Relaxed structures: TaNiAl2

In TaNiAl2, every Al atom was replaced by Ti, Cu or Ge. Each began in the structure of TaNiAl2, and the atoms and the lattice relaxed within its symmetry.

TaNiAl2 (P4/mmm), relaxed in rev-vdW-DF2 (VASP):
{"group": "P4/mmm", "cell": {"a": 2.848, "c": 6.995}, "sites": [["Al", "2h", 0.5, 0.5, 0.2926], ["Ni", "1b", 0, 0, 0.5], ["Ta", "1a", 0, 0, 0]]}

TaNiAl2 (P4/mmm), relaxed in mBEEF (VASP):
{"group": "P4/mmm", "cell": {"a": 2.818, "c": 6.954}, "sites": [["Al", "2h", 0.5, 0.5, 0.2929], ["Ni", "1b", 0, 0, 0.5], ["Ta", "1a", 0, 0, 0]]}

TaNiAl2 (P4/mmm), relaxed in HSE06 (our DFT code):
{"group": "P4/mmm", "cell": {"a": 2.841, "c": 6.989}, "sites": [["Al", "2h", 0.5, 0.5, 0.294], ["Ni", "1b", 0, 0, 0.5], ["Ta", "1a", 0, 0, 0]]}

TaNiAl2 (P4/mmm), relaxed in HISS (our DFT code):
{"group": "P4/mmm", "cell": {"a": 2.834, "c": 6.962}, "sites": [["Al", "2h", 0.5, 0.5, 0.2946], ["Ni", "1b", 0, 0, 0.5], ["Ta", "1a", 0, 0, 0]]}

TaNiTi2 (P4/mmm), relaxed in PBEsol (our DFT code):
{"group": "P4/mmm", "cell": {"a": 2.977, "c": 6.818}, "sites": [["Ni", "1b", 0, 0, 0.5], ["Ta", "1a", 0, 0, 0], ["Ti", "2h", 0.5, 0.5, 0.2773]]}

TaNiTi2 (P4/mmm), relaxed in rev-vdW-DF2 (VASP):
{"group": "P4/mmm", "cell": {"a": 2.974, "c": 6.953}, "sites": [["Ni", "1b", 0, 0, 0.5], ["Ta", "1a", 0, 0, 0], ["Ti", "2h", 0.5, 0.5, 0.2782]]}

TaNiTi2 (P4/mmm), relaxed in mBEEF (VASP):
{"group": "P4/mmm", "cell": {"a": 2.91, "c": 7.193}, "sites": [["Ni", "1b", 0, 0, 0.5], ["Ta", "1a", 0, 0, 0], ["Ti", "2h", 0.5, 0.5, 0.2807]]}

TaNiTi2 (P4/mmm), relaxed in HSE06 (our DFT code):
{"group": "P4/mmm", "cell": {"a": 2.9, "c": 7.378}, "sites": [["Ni", "1b", 0, 0, 0.5], ["Ta", "1a", 0, 0, 0], ["Ti", "2h", 0.5, 0.5, 0.2817]]}

TaNiTi2 (P4/mmm), relaxed in HISS (our DFT code):
{"group": "P4/mmm", "cell": {"a": 2.89, "c": 7.385}, "sites": [["Ni", "1b", 0, 0, 0.5], ["Ta", "1a", 0, 0, 0], ["Ti", "2h", 0.5, 0.5, 0.2809]]}

TaNiCu2 (P4/mmm), unstable to distortion according to a learned potential, relaxed in PBEsol (our DFT code):
{"group": "P4/mmm", "cell": {"a": 2.857, "c": 6.188}, "sites": [["Cu", "2h", 0.5, 0.5, 0.2869], ["Ni", "1b", 0, 0, 0.5], ["Ta", "1a", 0, 0, 0]]}

TaNiCu2 (P4/mmm), unstable to distortion according to a learned potential, relaxed in rev-vdW-DF2 (VASP):
{"group": "P4/mmm", "cell": {"a": 2.881, "c": 6.241}, "sites": [["Cu", "2h", 0.5, 0.5, 0.2864], ["Ni", "1b", 0, 0, 0.5], ["Ta", "1a", 0, 0, 0]]}

TaNiCu2 (P4/mmm), unstable to distortion according to a learned potential, relaxed in HSE06 (our DFT code):
{"group": "P4/mmm", "cell": {"a": 2.901, "c": 6.167}, "sites": [["Cu", "2h", 0.5, 0.5, 0.287], ["Ni", "1b", 0, 0, 0.5], ["Ta", "1a", 0, 0, 0]]}

TaNiCu2 (P4/mmm), unstable to distortion according to a learned potential, relaxed in HISS (our DFT code):
{"group": "P4/mmm", "cell": {"a": 2.919, "c": 6.051}, "sites": [["Cu", "2h", 0.5, 0.5, 0.2873], ["Ni", "1b", 0, 0, 0.5], ["Ta", "1a", 0, 0, 0]]}

TaNiGe2 (P4/mmm), unstable to distortion according to a learned potential, relaxed in PBEsol (our DFT code):
{"group": "P4/mmm", "cell": {"a": 3.087, "c": 6.029}, "sites": [["Ge", "2h", 0.5, 0.5, 0.278], ["Ni", "1b", 0, 0, 0.5], ["Ta", "1a", 0, 0, 0]]}

TaNiGe2 (P4/mmm), unstable to distortion according to a learned potential, relaxed in rev-vdW-DF2 (VASP):
{"group": "P4/mmm", "cell": {"a": 3.131, "c": 6.072}, "sites": [["Ge", "2h", 0.5, 0.5, 0.2759], ["Ni", "1b", 0, 0, 0.5], ["Ta", "1a", 0, 0, 0]]}

TaNiGe2 (P4/mmm), unstable to distortion according to a learned potential, relaxed in mBEEF (VASP):
{"group": "P4/mmm", "cell": {"a": 3.017, "c": 6.216}, "sites": [["Ge", "2h", 0.5, 0.5, 0.2782], ["Ni", "1b", 0, 0, 0.5], ["Ta", "1a", 0, 0, 0]]}

TaNiGe2 (P4/mmm), unstable to distortion according to a learned potential, relaxed in HSE06 (our DFT code):
{"group": "P4/mmm", "cell": {"a": 3.062, "c": 6.185}, "sites": [["Ge", "2h", 0.5, 0.5, 0.2826], ["Ni", "1b", 0, 0, 0.5], ["Ta", "1a", 0, 0, 0]]}

TaNiGe2 (P4/mmm), unstable to distortion according to a learned potential, relaxed in HISS (our DFT code):
{"group": "P4/mmm", "cell": {"a": 3.051, "c": 6.14}, "sites": [["Ge", "2h", 0.5, 0.5, 0.2842], ["Ni", "1b", 0, 0, 0.5], ["Ta", "1a", 0, 0, 0]]}

TaNiCu2 (P4/mmm), held on the lattice of TaNiAl2, relaxed in r2SCAN (our DFT code):
{"group": "P4/mmm", "cell": {"a": 2.847, "c": 6.946}, "sites": [["Cu", "2h", 0.5, 0.5, 0.2824], ["Ni", "1b", 0, 0, 0.5], ["Ta", "1a", 0, 0, 0]]}

TaNiCu2 (P4/mmm), held on the lattice of TaNiAl2, relaxed in PBEsol (our DFT code):
{"group": "P4/mmm", "cell": {"a": 2.833, "c": 6.961}, "sites": [["Cu", "2h", 0.5, 0.5, 0.2808], ["Ni", "1b", 0, 0, 0.5], ["Ta", "1a", 0, 0, 0]]}

TaNiCu2 (P4/mmm), held on the lattice of TaNiAl2, relaxed in rev-vdW-DF2 (VASP):
{"group": "P4/mmm", "cell": {"a": 2.848, "c": 6.995}, "sites": [["Cu", "2h", 0.5, 0.5, 0.2803], ["Ni", "1b", 0, 0, 0.5], ["Ta", "1a", 0, 0, 0]]}

TaNiCu2 (P4/mmm), held on the lattice of TaNiAl2, relaxed in mBEEF (VASP):
{"group": "P4/mmm", "cell": {"a": 2.818, "c": 6.954}, "sites": [["Cu", "2h", 0.5, 0.5, 0.2815], ["Ni", "1b", 0, 0, 0.5], ["Ta", "1a", 0, 0, 0]]}

TaNiCu2 (P4/mmm), held on the lattice of TaNiAl2, relaxed in HSE06 (our DFT code):
{"group": "P4/mmm", "cell": {"a": 2.841, "c": 6.989}, "sites": [["Cu", "2h", 0.5, 0.5, 0.2806], ["Ni", "1b", 0, 0, 0.5], ["Ta", "1a", 0, 0, 0]]}

TaNiCu2 (P4/mmm), held on the lattice of TaNiAl2, relaxed in HISS (our DFT code):
{"group": "P4/mmm", "cell": {"a": 2.835, "c": 6.96}, "sites": [["Cu", "2h", 0.5, 0.5, 0.2812], ["Ni", "1b", 0, 0, 0.5], ["Ta", "1a", 0, 0, 0]]}
